Relaxed structures: Hf4S4Se3Te

In Hf4S4Se3Te, one S atom in 12 (site 1 of 4) was replaced by O, Cl or As. All runs used one cell of 36 atoms, in which the atoms and the lattice relaxed.

Hf4S4Se3Te (P3m1), relaxed in r2SCAN+D3(BJ):
{"group": "P3m1", "cell": {"a": 3.71, "c": 24.554}, "sites": [["Hf", "1c", "2/3", "1/3", 0.0091], ["Hf", "1c", "2/3", "1/3", 0.245], ["Hf", "1c", "2/3", "1/3", 0.4884], ["Hf", "1c", "2/3", "1/3", 0.7526], ["S", "1a", 0, 0, 0.0651], ["S", "1a", 0, 0, 0.3021], ["S", "1b", "1/3", "2/3", 0.188], ["S", "1b", "1/3", "2/3", 0.6963], ["Se", "1a", 0, 0, 0.8175], ["Se", "1b", "1/3", "2/3", 0.4262], ["Se", "1b", "1/3", "2/3", 0.9441], ["Te", "1a", 0, 0, 0.5656]]}

Hf4S4Se3Te (P3m1), relaxed in rVV10:
{"group": "P3m1", "cell": {"a": 3.749, "c": 24.476}, "sites": [["Hf", "1c", "2/3", "1/3", 0.0098], ["Hf", "1c", "2/3", "1/3", 0.2446], ["Hf", "1c", "2/3", "1/3", 0.488], ["Hf", "1c", "2/3", "1/3", 0.7526], ["S", "1a", 0, 0, 0.0665], ["S", "1a", 0, 0, 0.3027], ["S", "1b", "1/3", "2/3", 0.1867], ["S", "1b", "1/3", "2/3", 0.6955], ["Se", "1a", 0, 0, 0.8192], ["Se", "1b", "1/3", "2/3", 0.4244], ["Se", "1b", "1/3", "2/3", 0.943], ["Te", "1a", 0, 0, 0.567]]}

Hf4S4Se3Te (P3m1), relaxed in HSE06+D3(BJ):
{"group": "P3m1", "cell": {"a": 3.668, "c": 23.662}, "sites": [["Hf", "1b", "1/3", "2/3", 0.0084], ["Hf", "1b", "1/3", "2/3", 0.2453], ["Hf", "1b", "1/3", "2/3", 0.4894], ["Hf", "1b", "1/3", "2/3", 0.7521], ["S", "1a", 0, 0, 0.0671], ["S", "1a", 0, 0, 0.305], ["S", "1c", "2/3", "1/3", 0.1857], ["S", "1c", "2/3", "1/3", 0.6931], ["Se", "1a", 0, 0, 0.8199], ["Se", "1c", "2/3", "1/3", 0.4241], ["Se", "1c", "2/3", "1/3", 0.9405], ["Te", "1a", 0, 0, 0.5693]]}

O substituting for S (site 1 of 4) in Hf4S4Se3Te (P3m1), 1 in 12, relaxed in r2SCAN+D3(BJ):
{"group": "P31m", "cell": {"a": 6.392, "c": 24.533}, "sites": [["Hf", "3c", 0, 0.6664, 0.5114], ["Hf", "3c", 0, 0.6667, 0.7553], ["Hf", "3c", 0, 0.6667, 0.9919], ["Hf", "3c", 0, 0.6874, 0.2501], ["O", "1a", 0, 0, 0.278], ["S", "1a", 0, 0, 0.8126], ["S", "2b", "1/3", "2/3", 0.3052], ["S", "2b", "1/3", "2/3", 0.8127], ["S", "3c", 0, 0.3333, 0.9354], ["S", "3c", 0, 0.3333, 0.6978], ["Se", "1a", 0, 0, 0.0574], ["Se", "1a", 0, 0, 0.574], ["Se", "2b", "1/3", "2/3", 0.0572], ["Se", "2b", "1/3", "2/3", 0.574], ["Se", "3c", 0, 0.3455, 0.1843], ["Te", "3c", 0, 0.3323, 0.4338]]}

O substituting for S (site 1 of 4) in Hf4S4Se3Te (P3m1), 1 in 12, relaxed in rVV10:
{"group": "P31m", "cell": {"a": 6.459, "c": 24.487}, "sites": [["Hf", "3c", 0, 0.6663, 0.5117], ["Hf", "3c", 0, 0.6667, 0.7557], ["Hf", "3c", 0, 0.6667, 0.9913], ["Hf", "3c", 0, 0.6874, 0.2501], ["O", "1a", 0, 0, 0.2787], ["S", "1a", 0, 0, 0.8139], ["S", "2b", "1/3", "2/3", 0.3059], ["S", "2b", "1/3", "2/3", 0.8139], ["S", "3c", 0, 0.3332, 0.9342], ["S", "3c", 0, 0.3333, 0.6972], ["Se", "1a", 0, 0, 0.0585], ["Se", "1a", 0, 0, 0.5757], ["Se", "2b", "1/3", "2/3", 0.0583], ["Se", "2b", "1/3", "2/3", 0.5756], ["Se", "3c", 0, 0.3453, 0.1828], ["Te", "3c", 0, 0.332, 0.4323]]}

O substituting for S (site 1 of 4) in Hf4S4Se3Te (P3m1), 1 in 12, relaxed in HSE06+D3(BJ):
{"group": "P31m", "cell": {"a": 6.324, "c": 23.64}, "sites": [["Hf", "3c", 0, 0.6661, 0.5104], ["Hf", "3c", 0, 0.6667, 0.7551], ["Hf", "3c", 0, 0.6667, 0.9926], ["Hf", "3c", 0, 0.6869, 0.2507], ["O", "1a", 0, 0, 0.2804], ["S", "1a", 0, 0, 0.815], ["S", "2b", "1/3", "2/3", 0.3082], ["S", "2b", "1/3", "2/3", 0.815], ["S", "3c", 0, 0.3333, 0.9335], ["S", "3c", 0, 0.3333, 0.6949], ["Se", "1a", 0, 0, 0.061], ["Se", "1a", 0, 0, 0.576], ["Se", "2b", "1/3", "2/3", 0.0607], ["Se", "2b", "1/3", "2/3", 0.576], ["Se", "3c", 0, 0.3455, 0.1822], ["Te", "3c", 0, 0.3315, 0.4299]]}

Cl substituting for S (site 1 of 4) in Hf4S4Se3Te (P3m1), 1 in 12, relaxed in r2SCAN+D3(BJ):
{"group": "P31m", "cell": {"a": 6.417, "c": 24.607}, "sites": [["Cl", "1a", 0, 0, 0.3046], ["Hf", "3c", 0, 0.6453, 0.2448], ["Hf", "3c", 0, 0.6666, 0.9906], ["Hf", "3c", 0, "2/3", 0.7553], ["Hf", "3c", 0, 0.6667, 0.5126], ["S", "1a", 0, 0, 0.8123], ["S", "2b", "1/3", "2/3", 0.304], ["S", "2b", "1/3", "2/3", 0.8123], ["S", "3c", 0, "1/3", 0.6982], ["S", "3c", 0, 0.3333, 0.9347], ["Se", "1a", 0, 0, 0.0556], ["Se", "1a", 0, 0, 0.5747], ["Se", "2b", "1/3", "2/3", 0.0558], ["Se", "2b", "1/3", "2/3", 0.5747], ["Se", "3c", 0, 0.3243, 0.1814], ["Te", "3c", 0, 0.3335, 0.4354]]}

Cl substituting for S (site 1 of 4) in Hf4S4Se3Te (P3m1), 1 in 12, relaxed in rVV10:
{"group": "P31m", "cell": {"a": 6.488, "c": 24.557}, "sites": [["Cl", "1a", 0, 0, 0.3055], ["Hf", "3c", 0, 0.644, 0.2447], ["Hf", "3c", 0, 0.6666, 0.9899], ["Hf", "3c", 0, "2/3", 0.7557], ["Hf", "3c", 0, 0.6667, 0.5129], ["S", "1a", 0, 0, 0.8134], ["S", "2b", "1/3", "2/3", 0.3049], ["S", "2b", "1/3", "2/3", 0.8134], ["S", "3c", 0, "1/3", 0.6976], ["S", "3c", 0, 0.3334, 0.9334], ["Se", "1a", 0, 0, 0.0565], ["Se", "1a", 0, 0, 0.5764], ["Se", "2b", "1/3", "2/3", 0.0567], ["Se", "2b", "1/3", "2/3", 0.5764], ["Se", "3c", 0, 0.3238, 0.18], ["Te", "3c", 0, 0.3336, 0.4341]]}

Cl substituting for S (site 1 of 4) in Hf4S4Se3Te (P3m1), 1 in 12, relaxed in HSE06+D3(BJ):
{"group": "P31m", "cell": {"a": 6.339, "c": 23.757}, "sites": [["Cl", "1a", 0, 0, 0.3072], ["Hf", "3c", 0, 0.647, 0.2452], ["Hf", "3c", 0, 0.6666, 0.9912], ["Hf", "3c", 0, 0.6667, 0.7551], ["Hf", "3c", 0, 0.6667, 0.5119], ["S", "1a", 0, 0, 0.8146], ["S", "2b", "1/3", "2/3", 0.307], ["S", "2b", "1/3", "2/3", 0.8146], ["S", "3c", 0, 0.3333, 0.9326], ["S", "3c", 0, 0.3333, 0.6954], ["Se", "1a", 0, 0, 0.0589], ["Se", "1a", 0, 0, 0.577], ["Se", "2b", "1/3", "2/3", 0.0591], ["Se", "2b", "1/3", "2/3", 0.5769], ["Se", "3c", 0, 0.3245, 0.1789], ["Te", "3c", 0, 0.3338, 0.432]]}

As substituting for S (site 1 of 4) in Hf4S4Se3Te (P3m1), 1 in 12, relaxed in r2SCAN+D3(BJ):
{"group": "P31m", "cell": {"a": 6.43, "c": 24.235}, "sites": [["As", "1a", 0, 0, 0.3132], ["Hf", "3c", 0, 0.6667, 0.7545], ["Hf", "3c", 0, 0.6667, 0.5084], ["Hf", "3c", 0, 0.6667, 0.9927], ["Hf", "3c", 0, 0.6674, 0.2491], ["S", "1a", 0, 0, 0.8119], ["S", "2b", "1/3", "2/3", 0.3058], ["S", "2b", "1/3", "2/3", 0.8119], ["S", "3c", 0, 0.3333, 0.9358], ["S", "3c", 0, 0.3334, 0.6965], ["Se", "1a", 0, 0, 0.0583], ["Se", "1a", 0, 0, 0.5716], ["Se", "2b", "1/3", "2/3", 0.0583], ["Se", "2b", "1/3", "2/3", 0.5716], ["Se", "3c", 0, 0.3325, 0.183], ["Te", "3c", 0, 0.3323, 0.4299]]}

As substituting for S (site 1 of 4) in Hf4S4Se3Te (P3m1), 1 in 12, relaxed in rVV10:
{"group": "P31m", "cell": {"a": 6.5, "c": 24.276}, "sites": [["As", "1a", 0, 0, 0.3136], ["Hf", "3c", 0, 0.6667, 0.7551], ["Hf", "3c", 0, 0.6667, 0.9915], ["Hf", "3c", 0, 0.6668, 0.5099], ["Hf", "3c", 0, 0.6675, 0.2482], ["S", "1a", 0, 0, 0.8132], ["S", "2b", "1/3", "2/3", 0.3056], ["S", "2b", "1/3", "2/3", 0.8132], ["S", "3c", 0, 0.3333, 0.9341], ["S", "3c", 0, 0.3334, 0.6965], ["Se", "1a", 0, 0, 0.0585], ["Se", "1a", 0, 0, 0.5741], ["Se", "2b", "1/3", "2/3", 0.0586], ["Se", "2b", "1/3", "2/3", 0.5742], ["Se", "3c", 0, 0.3326, 0.1808], ["Te", "3c", 0, 0.3327, 0.4299]]}

As substituting for S (site 1 of 4) in Hf4S4Se3Te (P3m1), 1 in 12, relaxed in HSE06+D3(BJ):
{"group": "P31m", "cell": {"a": 6.347, "c": 23.427}, "sites": [["As", "1a", 0, 0, 0.3166], ["Hf", "3c", 0, 0.6667, 0.7542], ["Hf", "3c", 0, 0.6667, 0.993], ["Hf", "3c", 0, 0.6668, 0.508], ["Hf", "3c", 0, 0.6675, 0.2493], ["S", "1a", 0, 0, 0.8142], ["S", "2b", "1/3", "2/3", 0.3089], ["S", "2b", "1/3", "2/3", 0.8142], ["S", "3c", 0, 0.3333, 0.9335], ["S", "3c", 0, 0.3334, 0.6937], ["Se", "1a", 0, 0, 0.0615], ["Se", "1a", 0, 0, 0.574], ["Se", "2b", "1/3", "2/3", 0.0615], ["Se", "2b", "1/3", "2/3", 0.5741], ["Se", "3c", 0, 0.3331, 0.1806], ["Te", "3c", 0, 0.3319, 0.4265]]}
